Crystal record: Co3RuPtNi3 (Fmmm)

Co3RuPtNi3 was built from Co3Pt2Ni3 (Pmmm; itself made from Ni3Fe by substitution) by replacing 50% of the Pt by Pd in an ordered pattern, then replacing Pd by Ru.

Structure relaxed by r2SCAN in the program VASP. Relaxed separately: PBEsol (VASP) and the machine-learned potential MACE-MPA-0.

Computing times, on virtual CPUs of a shared Intel Xeon server
Method | k-points | One run
r2SCAN (VASP) | 6×6×6 | not given
PBEsol (VASP) | 6×6×6 | not given
MVS (VASP) | 6×6×6 | not given
MACE-MPA-0 | n/a | under 1 s on 1 CPU
PBEsol+DMFT (w2dynamics) | 8×8×8 | 28 min on 16 CPUs
One run is the wall time to compute the 16-atom cell from scratch, at fixed geometry with those k-points, plus any analysis of its bands, orbitals and charges, which differs between methods. DMFT's k-points and times are for primitive cells, which can have fewer atoms, and one run covers its bands and all the iterations of its loop.

r2SCAN tends to overstate a metal's moments. The spins were started parallel, and another order may lie lower.

The crystal is orthorhombic (Fmmm). Its primitive cell in POSCAR format:
Co3RuPtNi3
1.0
-3.6822 3.5511 0
3.6822 3.5511 0
0 -3.5511 -7.2847
Co Ni Ru Pt
6 6 2 2
Direct
0.6246 0.1246 0.2491
0.1246 0.6246 0.2491
0.75 0.25 0
0.25 0.75 0
0.8754 0.3754 0.7509
0.3754 0.8754 0.7509
0.25 0.25 0
0.75 0.75 0
0.5009 0.9991 0.5
0.9991 0.5009 0.5
0.0001 0.0001 0.5
0.4999 0.4999 0.5
0.6258 0.6258 0.2517
0.8742 0.8742 0.7483
0.1232 0.1232 0.2463
0.3768 0.3768 0.7537

Property | r2SCAN | PBEsol | MACE-MPA-0
Formation energy (eV/atom) | 0.001 | 0.058 | 0.056
Spin moment per atom (μB) | 1.29 | 0.93 | n/a
Volume per atom (Å³) | 11.91 | 11.43 | 12.06
Bulk modulus (GPa) | n/a | n/a | 214

It has no band gap in r2SCAN, and the states at the Fermi level are mainly Co d and Ni d. Dynamical mean-field theory (PBEsol+DMFT in w2dynamics; U = 7.3 eV and J = 0.88 eV on Co d; U = 8.5 eV and J = 0.93 eV on Ni d; U = 4.7 eV and J = 0.62 eV on Ru d) describes the paramagnet at 600 K. Such results depend on U and J. The paramagnet is a metal whose quasiparticles are damped, so its mass enhancement is rough. It has a mass enhancement of 2.4 and unscreened d moments of up to 1.0 μB.

At 0 K, MACE-MPA-0 finds no imaginary vibration in a supercell of 64 atoms.